Ga3Al2PSb3As (Cm)

Ga3Al2PSb3As was derived from Ga3Al2PAs4 (Cm; itself made from GaAs by substitution) by replacing 75% of the As by Sb in an ordered pattern.

Method
The geometry is from PBE (VASP, 450 eV cutoff) under symmetry constraints. Single-point runs followed with the hybrid HSE06@PBE (GPAW). Values from the machine-learned potential PET-OMat-S follow a separate relaxation.

Computing times, on virtual CPUs of a shared server
Method | k-points | One run
PBE (VASP) | 7×7×5 | not given
HSE06@PBE (GPAW) | 4×4×3 | 12 min on 4 CPUs
PET-OMat-S | n/a | under 1 s on 1 CPU
One run is the wall time to compute the 10-atom cell from scratch, at fixed geometry with those k-points, plus any analysis of its bands, orbitals and charges, which differs between methods.

The formation energy's elemental references include orthorhombic P.

Structure
The crystal is monoclinic (Cm). Its primitive cell in POSCAR format:
Ga3Al2PSb3As
1.0
10.9686 -2.1144 -0.007
10.9686 2.1144 -0.007
-1.6287 0 5.7495
Al P Ga Sb As
2 1 3 3 1
Direct
0.9961 0.9961 0.9756
0.6002 0.6002 0.6198
0.903 0.903 0.6517
0.1927 0.1927 0.1789
0.8112 0.8112 0.7957
0.3997 0.3997 0.4301
0.4987 0.4987 0.2491
0.702 0.702 0.4539
0.301 0.301 0.0516
0.0953 0.0953 0.8435

Stability
At 0 K, PET-OMat-S finds no imaginary vibration in a supercell of 20 atoms.

Properties
Band gap (eV): PBE gives 0.21, HSE06@PBE gives 0.80
Formation energy (eV/atom): PBE gives −0.247, PET-OMat-S gives −0.236
Volume per atom (Å³): PBE gives 26.66, PET-OMat-S gives 26.68
Bulk modulus (GPa): PET-OMat-S gives 54

The PBE gap is so narrow that the bands may be crossed or inverted.